Magnetic moments of CsK3V2F12 (P-4m2)

The starting structure is that of RbK3Mn2F12 (P-4m2), with Mn replaced by V, and Rb replaced by Cs.

Method
VASP relaxed the atoms and the lattice in PBE+U, with PBE PAW potentials (F, K_sv, V_pv, Cs_sv), a 520 eV cutoff, Gaussian smearing of 0.05 eV, U = 3.25 eV on V d and 4×4×3 k-points along the computed cell's own vectors. r2SCAN was run once at that geometry, with no U, from the same starting spins. The spins are collinear and spin–orbit coupling is left out, so no moment has an orbital part. An atom's moment is the part within a sphere round it, so the atoms' moments needn't add up to the cell's. In a test, such moments on V to Ni lay typically 0.2 to 0.4 μB from measured ordered moments. In a test, a search of spin orders like the one below ended with antiparallel spins for three in four known antiferromagnets, and with parallel ones for seven in eight ferromagnets.

Computing times, on virtual CPUs of a shared server
Method | k-points | Work | Runs | Total CPU time
PBE+U (VASP) | 4×4×3 | 1 cell of 18 atoms, relaxed | 5 | 73 min
r2SCAN (VASP) | 4×4×3 | 1 cell of 18 atoms, fixed geometry | 1 | 46 min
A total includes any relaxation, mostly from another method's geometry, and further runs for band edges, spin states, other properties or references, whose cells and meshes can differ.

The PBE+U formation energy is against the pure elements, each relaxed by the same method but with no U on V. It includes the fitted corrections of Wang et al. (2021) that the Materials Project uses: −0.462 eV for each F and −1.700 eV for each V. In a test on known compounds, such values lay typically 0.05 eV per atom from measured enthalpies, and over 0.18 in one case of ten. It doesn't show whether the crystal is stable against other compounds.

Results
Property | Method and value
Net spin moment of the 18-atom cell | PBE+U gives 2.00 μB, r2SCAN gives 2.00 μB
Formation energy | PBE+U gives −3.166 eV/atom
Volume | PBE+U gives 18.13 Å³ per atom

In PBE+U the state given has parallel spins, and a gap at the computed k-points. Its spins started with sizes of 3 μB on V. The crystal was first relaxed from a start with parallel spins, and one other pattern of signs was then tried at that geometry. The first state is the one given. The other had antiparallel spins that cancel, and lay within 1 meV per atom of V of it, above or below. So small a difference leaves the true order open. The relaxation kept the symmetry of the atoms and their starting spins. Any distortions of under 0.02 Å were then averaged out.

Structure
The crystal is tetragonal (P-4m2). Its 18-atom cell in extended XYZ format, in Å:
18
Lattice="6.2743 0 0 0 6.2743 0 0 0 8.2883" pbc="T T T"
F 3.137 0 4.498
F 0 3.137 0.102
F 4.944 4.496 1.939
F 1.778 1.331 6.35
F 1.331 4.496 1.939
F 4.496 1.331 6.35
F 3.137 0 8.186
F 0 3.137 3.79
F 1.331 1.778 1.939
F 4.496 4.944 6.35
F 4.944 1.778 1.939
F 1.778 4.944 6.35
K 0 0 0
K 3.137 3.137 0
K 0 0 4.144
V 3.137 0 6.356
V 0 3.137 1.933
Cs 3.137 3.137 4.144

Spin moments in μB, in the same order of atoms:
PBE+U: −0.02 −0.02 0.01 0.01 0.01 0.01 −0.02 −0.02 0.01 0.01 0.01 0.01 0.00 0.00 0.00 0.98 0.98 0.00
r2SCAN: −0.02 −0.03 0.01 0.01 0.01 0.01 −0.03 −0.02 0.01 0.01 0.01 0.01 0.00 0.00 0.00 0.96 0.96 0.00